Relaxed structures: Fe8Ni

Films of Fe8Ni were cut with (100) or (110) faces. Each has the bulk's composition, and bare surfaces. The in-plane lattice was held at the bulk's, and all atoms relaxed.

Fe8Ni (I4/mmm), spin-polarized, relaxed in PBEsol:
{"group": "I4/mmm", "cell": {"a": 8.394, "c": 2.812}, "sites": [["Fe", "8h", 0.1672, 0.1672, 0.5], ["Fe", "8i", 0, 0.3333, 0], ["Ni", "2a", 0, 0, 0]]}

The (100) surface of Fe8Ni (I4/mmm), 8.4 Å film, spin-polarized, relaxed in r2SCAN:
18
Lattice="8.5608 0 0 0 2.8546 0 0 0 20.0036" pbc="T T F"
Fe 0 0 6.432
Fe 2.799 0 6.473
Fe 5.762 0 6.473
Fe 1.433 1.427 7.824
Ni 4.28 1.427 7.832
Fe 7.128 1.427 7.824
Fe 0 0 9.282
Fe 2.86 0 9.285
Fe 5.701 0 9.285
Fe 1.421 1.427 10.719
Fe 4.28 1.427 10.722
Fe 7.14 1.427 10.719
Ni 0 0 12.171
Fe 2.848 0 12.179
Fe 5.713 0 12.179
Fe 1.481 1.427 13.531
Fe 7.079 1.427 13.531
Fe 4.28 1.427 13.572

The (100) surface of Fe8Ni (I4/mmm), 8.4 Å film, spin-polarized, relaxed in PBEsol:
18
Lattice="8.394 0 0 0 2.8123 0 0 0 20.0036" pbc="T T F"
Fe 0 0 6.48
Fe 2.705 0 6.542
Fe 5.689 0 6.542
Fe 1.384 1.406 7.894
Ni 4.197 1.406 7.868
Fe 7.01 1.406 7.894
Fe 0 0 9.33
Fe 2.79 0 9.317
Fe 5.604 0 9.317
Fe 1.407 1.406 10.686
Fe 4.197 1.406 10.673
Fe 6.987 1.406 10.686
Ni 0 0 12.136
Fe 2.813 0 12.11
Fe 5.581 0 12.11
Fe 1.492 1.406 13.461
Fe 4.197 1.406 13.524
Fe 6.902 1.406 13.461

The (110) surface of Fe8Ni (I4/mmm), 11.9 Å film, spin-polarized, relaxed in r2SCAN:
18
Lattice="6.2194 0.0066 0 -0.658 2.7777 0 0 0 22.9046" pbc="T T F"
Fe 0 0 6.425
Fe 3.923 0.929 6.43
Fe 1.638 1.855 6.43
Fe 1.959 0.464 8.42
Ni -0.329 1.389 8.416
Fe 3.602 2.32 8.42
Fe 0 0 10.447
Fe 3.928 0.931 10.444
Fe 1.633 1.854 10.444
Fe 1.962 0.465 12.461
Fe -0.329 1.389 12.457
Fe 3.599 2.319 12.461
Ni 0 0 14.488
Fe 3.931 0.931 14.484
Fe 1.63 1.853 14.484
Fe 1.967 0.466 16.475
Fe -0.329 1.389 16.48
Fe 3.594 2.318 16.475

The (110) surface of Fe8Ni (I4/mmm), 11.9 Å film, spin-polarized, relaxed in PBEsol:
18
Lattice="6.0998 0 0 -0.6483 2.7366 0 0 0 22.9046" pbc="T T F"
Fe 0 0 6.497
Fe 3.849 0.912 6.543
Fe 1.602 1.825 6.543
Fe 1.923 0.456 8.484
Ni -0.324 1.368 8.468
Fe 3.529 2.281 8.484
Fe 0 0 10.468
Fe 3.852 0.912 10.468
Fe 1.6 1.824 10.468
Fe 1.924 0.456 12.437
Fe -0.324 1.368 12.437
Fe 3.528 2.281 12.437
Ni 0 0 14.437
Fe 3.853 0.913 14.42
Fe 1.599 1.824 14.42
Fe 1.927 0.456 16.362
Fe -0.324 1.368 16.407
Fe 3.525 2.28 16.362
